Crystal record: Zn2MnAs2O9 (I4cm)

The starting structure is that of Zn2VP2O9 (I4cm), with V replaced by Mn, and P replaced by As.

Method
VASP relaxed the atoms and the lattice in PBE+U, with PBE PAW potentials (O, Mn_pv, Zn, As), a 520 eV cutoff, Gaussian smearing of 0.05 eV, U = 3.9 eV on Mn d and 4×4×4 k-points along the computed cell's own vectors. r2SCAN was run once at that geometry, with no U, from the same starting spins. The spins are collinear and spin–orbit coupling is left out, so no moment has an orbital part. An atom's moment is the part within a sphere round it, so the atoms' moments needn't add up to the cell's. In a test, such moments on V to Ni lay typically 0.2 to 0.4 μB from measured ordered moments. In a test, a search of spin orders like the one below ended with antiparallel spins for three in four known antiferromagnets, and with parallel ones for seven in eight ferromagnets.

Computing times, on virtual CPUs of a shared Intel Xeon server
Method | k-points | Work | Runs | Total CPU time
PBE+U (VASP) | 4×4×4 | 1 cell of 28 atoms, relaxed | 6 | 7 h
r2SCAN (VASP) | 4×4×4 | 1 cell of 28 atoms, fixed geometry | 1 | 1.7 h
A total includes any relaxation, mostly from another method's geometry, and further runs for band edges, spin states, other properties or references, whose cells and meshes can differ.

A machine-learned potential finds that the relaxed structure, once disturbed, distorts and gains about 24 meV per atom or more. In a metal, r2SCAN tends to overstate moments. The PBE+U formation energy is against the pure elements, each relaxed by the same method but with no U on Mn. It includes the fitted corrections of Wang et al. (2021) that the Materials Project uses: −0.687 eV for each O and −1.668 eV for each Mn. In a test on known compounds, such values lay typically 0.05 eV per atom from measured enthalpies, and over 0.18 in one case of ten. It doesn't show whether the crystal is stable against other compounds.

Results
Property | Method and value
Net spin moment of the 28-atom cell | PBE+U gives 6.00 μB, r2SCAN gives 6.00 μB
Formation energy | PBE+U gives −1.623 eV/atom
Volume | PBE+U gives 14.90 Å³ per atom

In PBE+U the state given has antiparallel spins that don't cancel, and no gap or one of under 0.1 eV. Its spins started with sizes of 5 μB on Mn. The crystal was first relaxed from a start with parallel spins, and one other pattern of signs was then tried at that geometry. The first state is the one given. The other had antiparallel spins that cancel, and lay 226 meV per atom of Mn above it. An order that wasn't tried may lie lower. The relaxation kept the symmetry of the atoms and their starting spins. Any distortions of under 0.02 Å were then averaged out. r2SCAN reached another spin state than PBE+U did.

Structure
The crystal is tetragonal, I4cm (No. 108), with a = 9.309 Å, c = 9.629 Å. These and the sites are of the conventional cell, and the computed one has 28 atoms.

Element | Site | Position | Spin moment in PBE+U (μB) | Spin moment in r2SCAN (μB)
O | 4a | 0, 0, 0.0584 | −0.44 | 0.28
O | 8c | 0.3995, 0.1005, 0.2588 | 0.00 | 0.00
O | 16d | 0.1238, 0.1783, 0.3442 | −0.04 | −0.02
O | 8c | 0.1422, 0.3578, 0.0430 | 0.00 | 0.00
Mn | 4a | 0, 0, 0.3829 | 3.56 | 2.63
Zn | 8c | 0.1172, 0.3828, 0.2401 | 0.00 | 0.00
As | 8c | 0.3067, 0.1933, 0.3853 | 0.01 | 0.01